Relaxed structures: AcLaS4

The outermost plane of Ac on both faces of a (010) film of AcLaS4 was replaced by Sc, Y or Lu. The film has 18 atoms in its cell. They relaxed, at the in-plane lattice that an earlier step gave it.

A (010) film of AcLaS4, about 8 Å thick (on the ordered crystal's own axes), relaxed in PBEsol:
18
Lattice="7.6075 0.0001 0 -1.1276 7.961 0 0 0 18.1536" pbc="T T F"
S 6.83 1.208 6.539
S 4.264 3.615 6.464
S 1.889 5.639 6.455
S 0.254 7.05 6.48
Ac 3.965 0.758 6.606
La 7.014 3.988 6.694
La 0.03 0.058 9.077
S 2.473 1.671 9.077
S 0.853 3.07 9.077
Ac 3.349 4.71 9.077
S 6.284 5.144 9.077
S 3.66 7.627 9.077
Ac 3.965 0.758 11.547
La 7.014 3.988 11.46
S 6.83 1.208 11.614
S 4.264 3.615 11.69
S 1.889 5.639 11.699
S 0.254 7.05 11.674

A (010) film of AcLaS4, about 8 Å thick (on the ordered crystal's own axes), with Sc for the outermost Ac, relaxed in PBEsol:
18
Lattice="7.6075 0.0001 0 -1.1276 7.961 0 0 0 18.244" pbc="T T F"
S 1.679 5.501 6.55
S 6.576 1.052 6.642
S 4.139 3.422 6.631
S 0.9 7.451 6.708
La 6.892 3.758 6.777
Sc 4.112 1.025 7.082
La 0.074 0.056 9.122
S 2.498 1.65 9.122
S 0.846 3.003 9.122
Ac 3.226 4.797 9.122
S 6.224 5.145 9.122
S 3.619 7.725 9.122
Sc 4.112 1.025 11.162
La 6.892 3.758 11.467
S 0.9 7.451 11.536
S 6.576 1.052 11.602
S 4.139 3.422 11.613
S 1.679 5.501 11.694

A (010) film of AcLaS4, about 8 Å thick (on the ordered crystal's own axes), with Y for the outermost Ac, relaxed in PBEsol:
18
Lattice="7.6075 0.0001 0 -1.1276 7.961 0 0 0 18.244" pbc="T T F"
S 1.839 5.573 6.545
S 6.677 1.143 6.626
S 4.192 3.487 6.56
S 0.554 7.276 6.597
La 6.972 3.866 6.754
Y 4.02 0.912 6.912
La 0.044 0.056 9.122
S 2.494 1.652 9.122
S 0.858 3.028 9.122
Ac 3.3 4.741 9.122
S 6.27 5.138 9.122
S 3.609 7.665 9.122
Y 4.02 0.912 11.332
La 6.972 3.866 11.49
S 6.677 1.143 11.618
S 0.554 7.276 11.647
S 4.192 3.487 11.684
S 1.839 5.573 11.699

A (010) film of AcLaS4, about 8 Å thick (on the ordered crystal's own axes), with Lu for the outermost Ac, relaxed in PBEsol:
18
Lattice="7.6075 0.0001 0 -1.1276 7.961 0 0 0 18.244" pbc="T T F"
S 1.777 5.524 6.549
S 6.636 1.103 6.635
S 4.164 3.475 6.578
S 0.704 7.357 6.614
La 6.94 3.815 6.759
Lu 4.048 0.97 6.987
La 0.061 0.054 9.122
S 2.498 1.655 9.122
S 0.85 3.015 9.122
Ac 3.271 4.761 9.122
S 6.258 5.138 9.122
S 3.608 7.681 9.122
Lu 4.048 0.97 11.257
La 6.94 3.815 11.485
S 6.636 1.103 11.609
S 0.704 7.357 11.63
S 4.164 3.475 11.666
S 1.777 5.524 11.695
